Computed properties of NbFe4 (I4/mmm)

NbFe4 was modelled from MoFe4 (I4/mmm) by replacing Mo by W, then replacing W by Nb.

Our DFT code relaxed the cell in r2SCAN, with our DFT code's soft PAW datasets, plane waves to 500 eV, Gaussian smearing of 0.1 eV. A copy was also relaxed with the hybrid HISS (our DFT code), PBEsol (our DFT code) and the machine-learned potential PET-OMat-S.

Computing times, on virtual CPUs of a shared AMD EPYC server
Method | k-points | One run
r2SCAN (our DFT code) | 13×13×13 | 2.4 min on 1 CPU
PBEsol (our DFT code) | 13×13×13 | 72 s on 1 CPU
r2SCAN+SOC (VASP) | 13×13×13 | not given
TM (VASP) | 13×13×13 | not given
SCAN (VASP) | 13×13×13 | not given
HISS (our DFT code) | 11×11×11 | 58 s on 16 CPUs
PET-OMat-S | n/a | under 1 s on 1 CPU
PBEsol+DMFT (w2dynamics) | 14×14×14 | not given
One run is the wall time to compute the 5-atom cell from scratch, at fixed geometry with those k-points, plus any analysis of its bands, orbitals and charges, which differs between methods. DMFT's k-points and times are for primitive cells, which can have fewer atoms, and one run covers its bands and all the iterations of its loop.

r2SCAN tends to overstate a metal's moments. HISS tends to make a metal's bands too wide and its moments too large, so a GGA is often nearer to measurement. HISS is a doubly range-separated hybrid on PBE, with exact exchange only at middle range. The density of states is a broadened average over interpolated bands, and can be 20% or more from the value at the Fermi level itself. Bulk NbFe4 was computed with parallel spins. At its relaxed geometry under PBEsol, the lower of two antiparallel starts ends within 15 meV per magnetic atom, so the true order is left open.

data_NbFe4
_symmetry_space_group_name_H-M 'I4/mmm'
_symmetry_Int_Tables_number 139
_cell_length_a 2.989
_cell_length_b 2.989
_cell_length_c 14.493
_cell_angle_alpha 90
_cell_angle_beta 90
_cell_angle_gamma 90
loop_
_atom_site_label
_atom_site_fract_x
_atom_site_fract_y
_atom_site_fract_z
Fe1 0 0 0.2018
Fe2 0 0 0.3908
Nb1 0 0 0

At 0 K, r2SCAN finds no imaginary vibration at the zone centre. In r2SCAN it is unstable against its elements.

Property | r2SCAN | HISS | PBEsol | PET-OMat-S
Formation energy (eV/atom) | 0.043 | n/a | 0.007 | 0.003
Spin moment per atom (μB) | 1.78 | 2.02 | 1.59 | n/a
Volume per atom (Å³) | 12.95 | 14.30 | 12.25 | 12.84
Bulk modulus (GPa) | n/a | n/a | 210 | 173
Density of states at E_F (states/eV per atom) | 0.71 | 0.30 | 0.74 | n/a
Shear modulus (GPa) | n/a | n/a | 73 | 59
Debye temperature from elasticity (K) | n/a | n/a | 424 | 385
Highest phonon at Γ (cm⁻¹) | 279 | n/a | 297 | 275

It has no band gap in r2SCAN, and the states at the Fermi level are mainly Fe d. It has none in HISS either. Dynamical mean-field theory (PBEsol+DMFT in w2dynamics; U = 6.6 eV and J = 0.82 eV on Fe d; U = 3 eV and J = 0.48 eV on Nb d) describes the paramagnet at 600 K. Such results depend on U and J. The paramagnet is a bad metal, in which d electrons of Fe scatter too strongly to form quasiparticles, so it has no mass enhancement. It has unscreened d moments of up to 2.1 μB.